Relaxed structures: Hf3Zr2S10

Sheets with different numbers of layers were taken from layered Hf3Zr2S10, stacked as in the bulk. Each sheet stands free in vacuum, and its atoms and in-plane lattice relaxed.

Hf3Zr2S10 (C2/m), relaxed in r2SCAN+D3(BJ) (VASP):
{"group": "C2/m", "cell": {"a": 22.247, "b": 3.64, "c": 8.601, "beta": 105.36}, "sites": [["Hf", "2d", 0, 0.5, 0.5], ["Hf", "4i", 0.0993, 0, 0.3007], ["S", "4i", 0.0158, 0, 0.7126], ["S", "4i", 0.0831, 0.5, 0.0884], ["S", "4i", 0.1152, 0.5, 0.5136], ["S", "4i", 0.1839, 0, 0.8846], ["S", "4i", 0.2146, 0, 0.3165], ["Zr", "4i", 0.1995, 0.5, 0.1004]]}

Hf3Zr2S10 (C2/m), relaxed in rev-vdW-DF2 (Quantum ESPRESSO):
{"group": "C2/m", "cell": {"a": 22.219, "b": 3.639, "c": 8.593, "beta": 105.44}, "sites": [["Hf", "2d", 0, 0.5, 0.5], ["Hf", "4i", 0.0996, 0, 0.3003], ["S", "4i", 0.0166, 0, 0.7152], ["S", "4i", 0.0827, 0.5, 0.0855], ["S", "4i", 0.1162, 0.5, 0.5159], ["S", "4i", 0.1833, 0, 0.883], ["S", "4i", 0.2158, 0, 0.3179], ["Zr", "4i", 0.1998, 0.5, 0.1003]]}

A sheet of Hf3Zr2S10 (C2/m), 1 layer, relaxed in r2SCAN+D3(BJ) (VASP):
15
Lattice="3.6485 0 0 -1.8243 15.7868 0 0 0 15.9331" pbc="T T F"
S 1.824 1.015 6.522
S 0 4.217 6.516
S 1.824 7.407 6.535
S 0 10.531 6.544
S 1.824 13.668 6.534
Zr 1.824 3.143 7.956
Zr 0 6.33 7.977
Hf 1.824 9.492 7.978
Hf 0 12.63 7.967
Hf 1.824 15.768 7.956
S 0 2.066 9.398
S 1.824 5.256 9.417
S 0 8.458 9.411
S 1.824 11.592 9.399
S 0 14.729 9.389

A sheet of Hf3Zr2S10 (C2/m), 1 layer, relaxed in rev-vdW-DF2 (Quantum ESPRESSO):
15
Lattice="3.6477 0 0 -1.8239 15.7763 0 0 0 15.9331" pbc="T T F"
S 1.824 1.027 6.51
S 0 4.212 6.508
S 1.824 7.388 6.52
S 0 10.521 6.526
S 1.824 13.663 6.518
Zr 1.824 3.148 7.96
Zr 0 6.319 7.973
Hf 1.824 9.477 7.975
Hf 0 12.621 7.967
Hf 1.824 15.765 7.958
S 0 2.079 9.413
S 1.824 5.254 9.425
S 0 8.439 9.423
S 1.824 11.58 9.415
S 0 14.722 9.407

A sheet of Hf3Zr2S10 (C2/m), 2 layers, relaxed in r2SCAN+D3(BJ) (VASP):
30
Lattice="3.6451 0 0 -1.8225 15.7722 0 0 0 21.7507" pbc="T T F"
S 1.823 1.01 6.494
S 0 4.209 6.48
S 1.823 7.401 6.494
S 0 10.525 6.51
S 1.823 13.655 6.507
Zr 1.823 3.141 7.925
Zr 0 6.323 7.936
Hf 1.823 9.482 7.94
Hf 0 12.617 7.939
Hf 1.823 15.753 7.93
S 0 2.067 9.369
S 1.823 5.254 9.379
S 0 8.448 9.371
S 1.823 11.576 9.368
S 0 14.714 9.363
S 1.823 1.089 12.382
S 0 4.215 12.387
S 1.823 7.352 12.382
S 0 10.481 12.379
S 1.823 13.675 12.372
Zr 0 0.016 13.825
Hf 1.823 3.175 13.821
Hf 0 6.311 13.812
Hf 1.823 9.447 13.811
Zr 0 12.606 13.814
S 1.823 5.273 15.244
S 0 8.404 15.241
S 0 2.146 15.256
S 1.823 11.528 15.256
S 0 14.72 15.27

A sheet of Hf3Zr2S10 (C2/m), 2 layers, relaxed in rev-vdW-DF2 (Quantum ESPRESSO):
30
Lattice="3.6446 0 0 -1.8223 15.7626 0 0 0 21.7507" pbc="T T F"
S 1.822 1.026 6.492
S 0 4.205 6.488
S 1.822 7.38 6.494
S 0 10.512 6.5
S 1.822 13.652 6.497
Zr 1.822 3.146 7.945
Hf 1.822 9.467 7.948
Hf 0 12.609 7.945
Hf 1.822 15.752 7.94
Zr 0 6.312 7.95
S 0 2.077 9.401
S 1.822 5.252 9.409
S 0 8.431 9.401
S 1.822 11.566 9.396
S 0 14.707 9.393
S 0 10.486 12.35
S 1.822 13.665 12.342
S 1.822 1.078 12.35
S 0 4.21 12.358
S 1.822 7.35 12.355
Zr 0 0.008 13.805
Hf 1.822 3.165 13.81
Hf 0 6.308 13.806
Hf 1.822 9.45 13.802
Zr 0 12.605 13.8
S 0 2.128 15.259
S 1.822 5.265 15.253
S 0 8.405 15.251
S 1.822 11.537 15.257
S 0 14.712 15.263
